Relaxed structures: Ru2Rh3NiAl6

In Ru2Rh3NiAl6, a fraction x of the Ru atoms was replaced by Ir. Every composition used one cell of 24 atoms with 4 of these sites, and the atoms and the lattice relaxed.

Ru2Rh3NiAl6 (Pmmm), relaxed in PBE:
{"group": "Pmmm", "cell": {"a": 3.034, "b": 4.184, "c": 12.587}, "sites": [["Al", "1a", 0, 0, 0], ["Al", "1g", 0, 0.5, 0.5], ["Al", "2q", 0, 0, 0.3331], ["Al", "2r", 0, 0.5, 0.167], ["Ni", "1f", 0.5, 0.5, 0], ["Rh", "1d", 0.5, 0, 0.5], ["Rh", "2s", 0.5, 0, 0.1584], ["Ru", "2t", 0.5, 0.5, 0.3303]]}

Ru2Rh3NiAl6 (Pmmm), relaxed in r2SCAN:
{"group": "Pmmm", "cell": {"a": 3.008, "b": 4.152, "c": 12.49}, "sites": [["Al", "1a", 0, 0, 0], ["Al", "1g", 0, 0.5, 0.5], ["Al", "2q", 0, 0, 0.3331], ["Al", "2r", 0, 0.5, 0.1667], ["Ni", "1f", 0.5, 0.5, 0], ["Rh", "1d", 0.5, 0, 0.5], ["Rh", "2s", 0.5, 0, 0.1583], ["Ru", "2t", 0.5, 0.5, 0.3302]]}

IrRu3Rh6Ni2Al12 (Fmm2), relaxed in r2SCAN:
{"group": "Fmm2", "cell": {"a": 6.015, "b": 8.314, "c": 24.967}, "sites": [["Al", "8b", 0.25, 0.25, 0.1664], ["Al", "8b", 0.25, 0.25, 0.3339], ["Al", "8b", 0.25, 0.25, 0.4999], ["Al", "8d", 0.247, 0, 0.0819], ["Al", "8d", 0.2479, 0, 0.2511], ["Al", "8d", 0.2498, 0, 0.9169], ["Ir", "4a", 0, 0, 0.6652], ["Ni", "4a", 0, 0, 0.5002], ["Ni", "4a", 0, 0, 0], ["Rh", "8c", 0, 0.2483, 0.5799], ["Rh", "8c", 0, 0.2492, 0.7494], ["Rh", "8c", 0, 0.2496, 0.4207], ["Ru", "4a", 0, 0, 0.1649], ["Ru", "4a", 0, 0, 0.3348], ["Ru", "4a", 0, 0, 0.8348]]}

IrRuRh3NiAl6 (Fmmm), relaxed in r2SCAN:
{"group": "Fmmm", "cell": {"a": 5.996, "b": 8.338, "c": 25.004}, "sites": [["Al", "8d", 0.25, 0, 0.25], ["Al", "8e", 0.25, 0.25, 0], ["Al", "16j", 0.25, 0.25, 0.166], ["Al", "16n", 0.2467, 0, 0.4183], ["Ir", "8i", 0, 0, 0.1654], ["Ni", "4a", 0, 0, 0], ["Ni", "4b", 0, 0, 0.5], ["Rh", "8c", 0, 0.25, 0.25], ["Rh", "16m", 0, 0.2478, 0.0803], ["Ru", "8i", 0, 0, 0.3348]]}

Ir3RuRh6Ni2Al12 (Fmm2), relaxed in r2SCAN:
{"group": "Fmm2", "cell": {"a": 5.977, "b": 8.365, "c": 25.048}, "sites": [["Al", "8b", 0.25, 0.25, 0.1659], ["Al", "8b", 0.25, 0.25, 0.3343], ["Al", "8b", 0.25, 0.25, 0.5], ["Al", "8d", 0.2472, 0, 0.9185], ["Al", "8d", 0.2478, 0, 0.7511], ["Al", "8d", 0.2497, 0, 0.0802], ["Ir", "4a", 0, 0, 0.1656], ["Ir", "4a", 0, 0, 0.3344], ["Ir", "4a", 0, 0, 0.6656], ["Ni", "4a", 0, 0, 0.4997], ["Ni", "4a", 0, 0, 0], ["Rh", "8c", 0, 0.2487, 0.4192], ["Rh", "8c", 0, 0.2492, 0.2494], ["Rh", "8c", 0, 0.2496, 0.5815], ["Ru", "4a", 0, 0, 0.8344]]}

Ir2Rh3NiAl6 (Pmmm), relaxed in PBE:
{"group": "Pmmm", "cell": {"a": 2.994, "b": 4.237, "c": 12.678}, "sites": [["Al", "1a", 0, 0, 0], ["Al", "1g", 0, 0.5, 0.5], ["Al", "2q", 0, 0, 0.3314], ["Al", "2r", 0, 0.5, 0.1602], ["Ir", "2t", 0.5, 0.5, 0.332], ["Ni", "1f", 0.5, 0.5, 0], ["Rh", "1d", 0.5, 0, 0.5], ["Rh", "2s", 0.5, 0, 0.1644]]}

Ir2Rh3NiAl6 (Pmmm), relaxed in r2SCAN:
{"group": "Pmmm", "cell": {"a": 2.974, "b": 4.2, "c": 12.564}, "sites": [["Al", "1a", 0, 0, 0], ["Al", "1g", 0, 0.5, 0.5], ["Al", "2q", 0, 0, 0.3314], ["Al", "2r", 0, 0.5, 0.1599], ["Ir", "2t", 0.5, 0.5, 0.3319], ["Ni", "1f", 0.5, 0.5, 0], ["Rh", "1d", 0.5, 0, 0.5], ["Rh", "2s", 0.5, 0, 0.1642]]}
